Cu3GaS6 (Cmmm)

Cu3GaS6 was derived from Cu3InO6 (Cmmm) by replacing O by S, then replacing In by Ga.

How was it computed?
Structure relaxed by PBEsol in the program VASP. Relaxed separately: the machine-learned potential MACE-MPA-0, r2SCAN (VASP) and MS-B86bl (VASP).

Computing times, on virtual CPUs of a shared Intel Xeon server
Method | k-points | One run
PBEsol (VASP) | 5×5×9 | not given
r2SCAN (VASP) | 5×5×9 | not given
MS-B86bl (VASP) | 5×5×9 | not given
MACE-MPA-0 | n/a | under 1 s on 1 CPU
PBEsol+DMFT (w2dynamics) | 10×6×6 | 13 min on 8 CPUs
One run is the wall time to compute the 10-atom cell from scratch, at fixed geometry with those k-points, plus any analysis of its bands, orbitals and charges, which differs between methods. DMFT's k-points and times are for primitive cells, which can have fewer atoms, and one run covers its bands and all the iterations of its loop.

A machine-learned potential finds that this structure, once disturbed, distorts and gains at least 78 meV per atom. Relaxed with PBEsol (GPAW) in place of PBEsol (VASP), this cell has proportions that differ by 10%, so its geometry is uncertain. The formation energy's elemental references include the S8 molecule. MS-B86bl is a meta-GGA “made simple”, meant for molecules on metals. The density of states is a broadened average over interpolated bands, and can be 20% or more from the value at the Fermi level itself.

What does the calculation predict?
Formation energy (eV/atom): PBEsol gives −0.077, MACE-MPA-0 gives −0.078, r2SCAN gives −0.110, MS-B86bl gives 0.106
Volume per atom (Å³): PBEsol gives 17.27, MACE-MPA-0 gives 18.04, r2SCAN gives 18.08, MS-B86bl gives 18.43
Density of states at E_F (states/eV per atom): PBEsol gives 0.59, r2SCAN gives 0.56, MS-B86bl gives 0.57

It has no band gap in PBEsol, and the states at the Fermi level are mainly S p and Cu d. The hybrid HSE06 in the program VASP has no result, as it failed a test of convergence. Dynamical mean-field theory (PBEsol+DMFT in w2dynamics; U = 9.4 eV and J = 0.98 eV on Cu d; a static U of 3 eV on S p) describes the paramagnet at 600 K. Such results depend on U and J, and some true Mott insulators stay metals. The paramagnet is a Fermi liquid. It has a mass enhancement of 1.0 and no large unscreened d moment.

What is known of its stability?
At 0 K, MACE-MPA-0 finds it unstable, with imaginary vibration at the zone centre (down to 65i cm⁻¹).

Where are the atoms?
The crystal is orthorhombic (Cmmm). Its primitive cell in extended XYZ format, in Å:
10
Lattice="4.7735 -5.0931 0 4.7735 5.0931 0 0 0 3.5518" pbc="T T T"
S 4.773 -1.618 1.776
S 4.773 1.618 1.776
S 1.901 1.129 0
S 7.646 -1.129 0
S 1.901 -1.129 0
S 7.646 1.129 0
Cu 0 0 0
Cu 2.387 2.547 1.776
Cu 2.387 -2.547 1.776
Ga 4.773 0 0